Computed properties of Ru5Pt3Ni2 (P2/m)

Ru5Pt3Ni2 was modelled from Fe5Pt3Ni2 (P2/m; itself made from FePt by substitution) by replacing Fe by Ru.

Method
We optimised the atoms and lattice with plane-wave LDA in VASP, keeping the symmetry. For comparison we relaxed it with the machine-learned potential MACE-MPA-0.

Computing times, on virtual CPUs of a shared server
Method | k-points | One run
LDA (VASP) | 5×13×5 | 1.8 min on 6 CPUs
r2SCAN (VASP) | 5×13×5 | 2.9 min on 16 CPUs
MACE-MPA-0 | n/a | under 1 s on 1 CPU
One run is the wall time to compute the 10-atom cell from scratch, at fixed geometry with those k-points, plus any analysis of its bands, orbitals and charges, which differs between methods.

The density of states is a broadened average over interpolated bands, and can be 20% or more from the value at the Fermi level itself. The properties listed below are for a state with no moment on Ni.

Properties
Formation energy (eV/atom): LDA gives 0.116, MACE-MPA-0 gives 0.117
Volume per atom (Å³): LDA gives 13.12, MACE-MPA-0 gives 13.91
Bulk modulus (GPa): MACE-MPA-0 gives 279
Density of states at E_F (states/eV per atom): LDA gives 1.35

It has no band gap in LDA, and the states at the Fermi level are mainly Ru d and Ni d.

Stability
At 0 K, MACE-MPA-0 finds no imaginary vibration in a supercell of 80 atoms. In LDA it is unstable against its elements.

Structure
{"space_group": "P2/m (No. 10)", "abc_angstrom": [6.469, 2.647, 7.981], "angles": [90, 106.24, 90], "sites": [["Ru", "1a", 0, 0, 0], ["Ru", "2m", 0.3842, 0, 0.1986], ["Ru", "2m", 0.1838, 0, 0.5879], ["Ni", "2n", 0.0988, 0.5, 0.296], ["Pt", "2n", 0.703, 0.5, 0.11], ["Pt", "1h", 0.5, 0.5, 0.5]]}